Relaxed structures: MgHf2Rh4Zn

One point defect at a time was put into MgHf2Rh4Zn: Rh-on-Zn antisite; Rh vacancy (next to 4 Hf, 1 Mg and 3 Zn). The perfect cell has 32 atoms. Its lattice was held, and the atoms relaxed.

MgHf2Rh4Zn (R-3m), relaxed in r2SCAN (VASP):
{"group": "R-3m", "cell": {"a": 4.432, "c": 21.722}, "sites": [["Hf", "6c", 0, 0, 0.2484], ["Mg", "3a", 0, 0, 0], ["Rh", "6c", 0, 0, 0.1251], ["Rh", "6c", 0, 0, 0.3753], ["Zn", "3b", 0, 0, 0.5]]}

MgHf2Rh4Zn (R-3m), relaxed in PBEsol (VASP):
{"group": "R-3m", "cell": {"a": 4.411, "c": 21.615}, "sites": [["Hf", "6c", 0, 0, 0.2484], ["Mg", "3a", 0, 0, 0], ["Rh", "6c", 0, 0, 0.1252], ["Rh", "6c", 0, 0, 0.3754], ["Zn", "3b", 0, 0, 0.5]]}

A neutral Rh-on-Zn antisite in MgHf2Rh4Zn (R-3m), 32-atom cell, relaxed in r2SCAN (VASP):
{"group": "R-3m", "cell": {"a": 8.864, "c": 21.722}, "sites": [["Hf", "6c", 0, 0, 0.2513], ["Hf", "18h", 0.0061, 0.5031, 0.7464], ["Mg", "3b", 0, 0, 0.5], ["Mg", "9d", 0, 0.5, 0.5], ["Rh", "3a", 0, 0, 0], ["Rh", "6c", 0, 0, 0.1274], ["Rh", "6c", 0, 0, 0.3751], ["Rh", "18h", 0.002, 0.501, 0.1247], ["Rh", "18h", 0.0077, 0.5039, 0.3763], ["Zn", "9e", 0, 0.5, 0]]}

A neutral Rh-on-Zn antisite in MgHf2Rh4Zn (R-3m), 32-atom cell, relaxed in PBEsol (VASP):
{"group": "R-3m", "cell": {"a": 8.822, "c": 21.615}, "sites": [["Hf", "6c", 0, 0, 0.2513], ["Hf", "18h", 0.0063, 0.5031, 0.7464], ["Mg", "3b", 0, 0, 0.5], ["Mg", "9d", 0, 0.5, 0.5], ["Rh", "3a", 0, 0, 0], ["Rh", "6c", 0, 0, 0.1273], ["Rh", "6c", 0, 0, 0.3749], ["Rh", "18h", 0.0019, 0.5009, 0.1246], ["Rh", "18h", 0.0076, 0.5038, 0.3761], ["Zn", "9e", 0, 0.5, 0]]}

A neutral Rh vacancy (next to 4 Hf, 1 Mg and 3 Zn) in MgHf2Rh4Zn (R-3m), 32-atom cell, relaxed in r2SCAN (VASP):
{"group": "R3m", "cell": {"a": 8.864, "c": 21.722}, "sites": [["Hf", "3a", 0, 0, 0.2484], ["Hf", "3a", 0, 0, 0.7568], ["Hf", "9b", 0.1669, 0.3338, 0.0848], ["Hf", "9b", 0.1714, 0.3428, 0.5802], ["Mg", "3a", 0, 0, 0.9993], ["Mg", "9b", 0.1684, 0.3368, 0.333], ["Rh", "3a", 0, 0, 0.1249], ["Rh", "3a", 0, 0, 0.3753], ["Rh", "3a", 0, 0, 0.6243], ["Rh", "9b", 0.0006, 0.5003, 0.3754], ["Rh", "9b", 0.0016, 0.5008, 0.1247], ["Rh", "9b", 0.1669, 0.3339, 0.2083], ["Rh", "9b", 0.1673, 0.3347, 0.9583], ["Zn", "3a", 0, 0, 0.5006], ["Zn", "9b", 0.0022, 0.5011, 0.5004]]}

A neutral Rh vacancy (next to 4 Hf, 1 Mg and 3 Zn) in MgHf2Rh4Zn (R-3m), 32-atom cell, relaxed in PBEsol (VASP):
{"group": "R3m", "cell": {"a": 8.822, "c": 21.615}, "sites": [["Hf", "3a", 0, 0, 0.243], ["Hf", "3a", 0, 0, 0.7516], ["Hf", "9b", 0.0002, 0.5001, 0.2486], ["Hf", "9b", 0.0093, 0.5047, 0.7531], ["Mg", "3a", 0, 0, 0.0012], ["Mg", "9b", 0.0034, 0.5017, 0.0003], ["Rh", "3a", 0, 0, 0.3758], ["Rh", "3a", 0, 0, 0.6245], ["Rh", "3a", 0, 0, 0.8751], ["Rh", "9b", 0.0006, 0.5003, 0.1252], ["Rh", "9b", 0.0019, 0.501, 0.375], ["Rh", "9b", 0.1671, 0.3342, 0.9578], ["Rh", "9b", 0.1678, 0.3355, 0.2086], ["Zn", "3a", 0, 0, 0.4993], ["Zn", "9b", 0.1682, 0.3363, 0.8328]]}
